Relaxed structures: Y2S3

In Y2S3, every S atom was replaced by Se or Te. Each began in the structure of Y2S3, and the atoms and the lattice relaxed within its symmetry.

Y2S3 (Fddd), relaxed in HSE06 (our DFT code):
{"group": "Fddd", "origin": 2, "cell": {"a": 7.961, "b": 11.094, "c": 23.56}, "sites": [["S", "16e", 0.1082, 0.375, 0.875], ["S", "32h", 0.111, 0.3684, 0.7042], ["Y", "16g", 0.125, 0.125, 0.3703], ["Y", "16g", 0.125, 0.125, 0.5403]]}

Y2S3 (Fddd), relaxed in SOGGA11 (VASP):
{"group": "Fddd", "origin": 2, "cell": {"a": 8.132, "b": 11.198, "c": 23.629}, "sites": [["S", "16e", 0.1051, 0.375, 0.875], ["S", "32h", 0.1075, 0.3674, 0.7034], ["Y", "16g", 0.125, 0.125, 0.3709], ["Y", "16g", 0.125, 0.125, 0.5407]]}

Y2Se3 (Fddd), relaxed in SOGGA11 (VASP):
{"group": "Fddd", "origin": 2, "cell": {"a": 8.385, "b": 11.647, "c": 24.648}, "sites": [["Se", "16e", 0.1119, 0.375, 0.875], ["Se", "32h", 0.1133, 0.3699, 0.705], ["Y", "16g", 0.125, 0.125, 0.3724], ["Y", "16g", 0.125, 0.125, 0.5411]]}

Y2Te3 (Fddd), relaxed in SOGGA11 (VASP):
{"group": "Fddd", "origin": 2, "cell": {"a": 8.971, "b": 12.454, "c": 26.294}, "sites": [["Te", "16e", 0.1172, 0.375, 0.875], ["Te", "32h", 0.1167, 0.3723, 0.7061], ["Y", "16g", 0.125, 0.125, 0.3731], ["Y", "16g", 0.125, 0.125, 0.5415]]}

Y2Se3 (Fddd), held on the lattice of Y2S3, relaxed in HSE06 (our DFT code):
{"group": "Fddd", "origin": 2, "cell": {"a": 7.96, "b": 11.095, "c": 23.561}, "sites": [["Se", "16e", 0.1227, 0.375, 0.375], ["Se", "32h", 0.1237, 0.372, 0.0417], ["Y", "16g", 0.125, 0.125, 0.3734], ["Y", "16g", 0.125, 0.125, 0.5413]]}

Y2Se3 (Fddd), held on the lattice of Y2S3, relaxed in PBEsol (our DFT code):
{"group": "Fddd", "origin": 2, "cell": {"a": 7.871, "b": 10.96, "c": 23.307}, "sites": [["Se", "16e", 0.1186, 0.375, 0.875], ["Se", "32h", 0.1235, 0.3701, 0.7091], ["Y", "16g", 0.125, 0.125, 0.0416], ["Y", "16g", 0.125, 0.125, 0.3758]]}

Y2Se3 (Fddd), held on the lattice of Y2S3, relaxed in r2SCAN (our DFT code):
{"group": "Fddd", "origin": 2, "cell": {"a": 7.959, "b": 11.104, "c": 23.6}, "sites": [["Se", "16e", 0.1225, 0.375, 0.375], ["Se", "32h", 0.124, 0.3719, 0.0416], ["Y", "16g", 0.125, 0.125, 0.3734], ["Y", "16g", 0.125, 0.125, 0.5412]]}

Y2Se3 (Fddd), held on the lattice of Y2S3, relaxed in SOGGA11 (VASP):
{"group": "Fddd", "origin": 2, "cell": {"a": 8.133, "b": 11.199, "c": 23.627}, "sites": [["Se", "16e", 0.1229, 0.375, 0.875], ["Se", "32h", 0.1203, 0.3733, 0.0425], ["Y", "16g", 0.125, 0.125, 0.3729], ["Y", "16g", 0.125, 0.125, 0.541]]}
